Relaxed structures: Fe3Ir

The outermost plane of Fe on both faces of a (100) film of Fe3Ir was replaced by Mn, Co or Ru. The film has 16 atoms in its cell. They relaxed, at the in-plane lattice that an earlier step gave it.

A (100) film of Fe3Ir, about 8 Å thick ({0001} on the underlying hexagonal axes), spin-polarized, relaxed in PBEsol (doubtful):
16
Lattice="5.0292 0 0 0 4.3869 0 0 0 18.9893" pbc="T T F"
Ir 0 0.724 6.529
Fe 2.515 0.763 6.468
Fe 1.249 2.92 6.471
Fe 3.78 2.92 6.471
Fe 1.282 1.497 8.512
Fe 3.747 1.497 8.512
Fe 0 3.605 8.502
Ir 2.515 3.671 8.494
Ir 0 0.715 10.495
Fe 2.515 0.782 10.487
Fe 1.233 2.89 10.477
Fe 3.797 2.89 10.477
Fe 1.266 1.467 12.518
Fe 3.763 1.467 12.518
Fe 0 3.624 12.521
Ir 2.515 3.662 12.46

A (100) film of Fe3Ir, about 8 Å thick ({0001} on the underlying hexagonal axes), with Mn for the outermost Fe, spin-polarized, relaxed in PBEsol (doubtful):
16
Lattice="5.0292 0 0 0 4.3869 0 0 0 19.0541" pbc="T T F"
Ir 0 0.729 6.527
Mn 2.515 0.789 6.529
Mn 1.243 2.92 6.503
Mn 3.786 2.92 6.503
Fe 1.267 1.483 8.516
Fe 3.762 1.483 8.516
Fe 0 3.61 8.529
Ir 2.515 3.643 8.513
Ir 0 0.743 10.541
Fe 2.515 0.777 10.525
Fe 1.248 2.904 10.538
Fe 3.781 2.904 10.538
Mn 0 3.598 12.525
Ir 2.515 3.658 12.527
Mn 1.272 1.467 12.552
Mn 3.757 1.467 12.552

A (100) film of Fe3Ir, about 8 Å thick ({0001} on the underlying hexagonal axes), with Co for the outermost Fe, spin-polarized, relaxed in PBEsol (doubtful):
16
Lattice="5.0292 0 0 0 4.3869 0 0 0 19.0541" pbc="T T F"
Co 2.515 0.753 6.548
Ir 0 0.727 6.557
Co 1.237 2.915 6.56
Co 3.793 2.915 6.56
Fe 1.277 1.491 8.546
Fe 3.752 1.491 8.546
Fe 0 3.613 8.533
Ir 2.515 3.668 8.545
Ir 0 0.719 10.509
Fe 2.515 0.773 10.521
Fe 1.237 2.896 10.508
Fe 3.792 2.896 10.508
Co 1.278 1.472 12.494
Co 3.751 1.472 12.494
Co 0 3.634 12.507
Ir 2.515 3.659 12.497

A (100) film of Fe3Ir, about 8 Å thick ({0001} on the underlying hexagonal axes), with Ru for the outermost Fe, spin-polarized, relaxed in PBEsol:
16
Lattice="5.0292 0 0 0 4.3869 0 0 0 19.0541" pbc="T T F"
Ir 0 0.727 6.494
Ru 2.515 0.759 6.476
Ru 1.248 2.914 6.452
Ru 3.781 2.914 6.452
Fe 1.263 1.487 8.505
Fe 3.766 1.487 8.505
Fe 0 3.617 8.518
Ir 2.515 3.658 8.578
Ir 0 0.729 10.476
Fe 2.515 0.77 10.536
Fe 1.251 2.9 10.549
Fe 3.778 2.9 10.549
Ru 1.266 1.473 12.603
Ru 3.763 1.473 12.603
Ru 0 3.628 12.579
Ir 2.515 3.66 12.56
